Relaxed structures: Pd2Au

In Pd2Au, one Au atom in 9 was replaced by Ga, Zr or Cd. All runs used one cell of 27 atoms, in which the atoms and the lattice relaxed.

Pd2Au (I4/mmm), relaxed in HSE06:
{"group": "I4/mmm", "cell": {"a": 2.788, "c": 12.193}, "sites": [["Au", "2a", 0, 0, 0], ["Pd", "4e", 0, 0, 0.331]]}

Pd2Au (I4/mmm), relaxed in HSEsol:
{"group": "I4/mmm", "cell": {"a": 2.757, "c": 12.052}, "sites": [["Au", "2a", 0, 0, 0], ["Pd", "4e", 0, 0, 0.3309]]}

Ga substituting for Au in Pd2Au (I4/mmm), 1 in 9, relaxed in r2SCAN:
{"group": "I4/mmm", "cell": {"a": 8.494, "c": 11.711}, "sites": [["Au", "8h", 0.1662, 0.1662, 0.5], ["Au", "8i", 0, 0.3334, 0], ["Ga", "2a", 0, 0, 0], ["Pd", "4e", 0, 0, 0.3296], ["Pd", "16m", 0.1638, 0.1638, 0.1657], ["Pd", "16n", 0, 0.3325, 0.3293]]}

Ga substituting for Au in Pd2Au (I4/mmm), 1 in 9, relaxed in PBEsol:
{"group": "I4/mmm", "cell": {"a": 8.399, "c": 11.661}, "sites": [["Au", "8h", 0.1663, 0.1663, 0.5], ["Au", "8i", 0, 0.3327, 0], ["Ga", "2a", 0, 0, 0], ["Pd", "4e", 0, 0, 0.3297], ["Pd", "16m", 0.1643, 0.1643, 0.1665], ["Pd", "16n", 0, 0.3328, 0.3295]]}

Ga substituting for Au in Pd2Au (I4/mmm), 1 in 9, relaxed in HSE06:
{"group": "I4/mmm", "cell": {"a": 8.486, "c": 11.758}, "sites": [["Au", "8h", 0.1661, 0.1661, 0.5], ["Au", "8i", 0, 0.3341, 0], ["Ga", "2a", 0, 0, 0], ["Pd", "4e", 0, 0, 0.3297], ["Pd", "16m", 0.1638, 0.1638, 0.1647], ["Pd", "16n", 0, 0.3324, 0.3298]]}

Zr substituting for Au in Pd2Au (I4/mmm), 1 in 9, relaxed in r2SCAN:
{"group": "I4/mmm", "cell": {"a": 8.558, "c": 11.687}, "sites": [["Au", "8h", 0.1662, 0.1662, 0.5], ["Au", "8i", 0, 0.3354, 0], ["Pd", "4e", 0, 0, 0.329], ["Pd", "16m", 0.1647, 0.1647, 0.1661], ["Pd", "16n", 0, 0.3327, 0.3294], ["Zr", "2a", 0, 0, 0]]}

Zr substituting for Au in Pd2Au (I4/mmm), 1 in 9, relaxed in PBEsol:
{"group": "I4/mmm", "cell": {"a": 8.451, "c": 11.669}, "sites": [["Au", "8h", 0.1662, 0.1662, 0.5], ["Au", "8i", 0, 0.3351, 0], ["Pd", "4e", 0, 0, 0.329], ["Pd", "16m", 0.1651, 0.1651, 0.1667], ["Pd", "16n", 0, 0.3327, 0.3296], ["Zr", "2a", 0, 0, 0]]}

Zr substituting for Au in Pd2Au (I4/mmm), 1 in 9, relaxed in HSE06:
{"group": "I4/mmm", "cell": {"a": 8.632, "c": 11.511}, "sites": [["Au", "8h", 0.1662, 0.1662, 0.5], ["Au", "8i", 0, 0.3367, 0], ["Pd", "4e", 0, 0, 0.3295], ["Pd", "16m", 0.164, 0.164, 0.1648], ["Pd", "16n", 0, 0.3324, 0.3296], ["Zr", "2a", 0, 0, 0]]}

Cd substituting for Au in Pd2Au (I4/mmm), 1 in 9, relaxed in r2SCAN:
{"group": "I4/mmm", "cell": {"a": 8.463, "c": 11.92}, "sites": [["Au", "8h", 0.1666, 0.1666, 0.5], ["Au", "8i", 0, 0.3339, 0], ["Cd", "2a", 0, 0, 0], ["Pd", "4e", 0, 0, 0.3297], ["Pd", "16m", 0.1666, 0.1666, 0.1691], ["Pd", "16n", 0, 0.3331, 0.33]]}

Cd substituting for Au in Pd2Au (I4/mmm), 1 in 9, relaxed in PBEsol:
{"group": "I4/mmm", "cell": {"a": 8.39, "c": 11.803}, "sites": [["Au", "8h", 0.1666, 0.1666, 0.5], ["Au", "8i", 0, 0.3339, 0], ["Cd", "2a", 0, 0, 0], ["Pd", "4e", 0, 0, 0.3297], ["Pd", "16m", 0.1667, 0.1667, 0.1693], ["Pd", "16n", 0, 0.3331, 0.33]]}

Cd substituting for Au in Pd2Au (I4/mmm), 1 in 9, relaxed in HSE06:
{"group": "I4/mmm", "cell": {"a": 8.428, "c": 12.042}, "sites": [["Au", "8h", 0.1666, 0.1666, 0.5], ["Au", "8i", 0, 0.3342, 0], ["Cd", "2a", 0, 0, 0], ["Pd", "4e", 0, 0, 0.3302], ["Pd", "16m", 0.1667, 0.1667, 0.1684], ["Pd", "16n", 0, 0.3332, 0.3308]]}

Cd substituting for Au in Pd2Au (I4/mmm), 1 in 9, relaxed in HSEsol:
{"group": "I4/mmm", "cell": {"a": 8.324, "c": 11.924}, "sites": [["Au", "8h", 0.1666, 0.1666, 0.5], ["Au", "8i", 0, 0.334, 0], ["Cd", "2a", 0, 0, 0], ["Pd", "4e", 0, 0, 0.3301], ["Pd", "16m", 0.1667, 0.1667, 0.1687], ["Pd", "16n", 0, 0.3333, 0.3307]]}
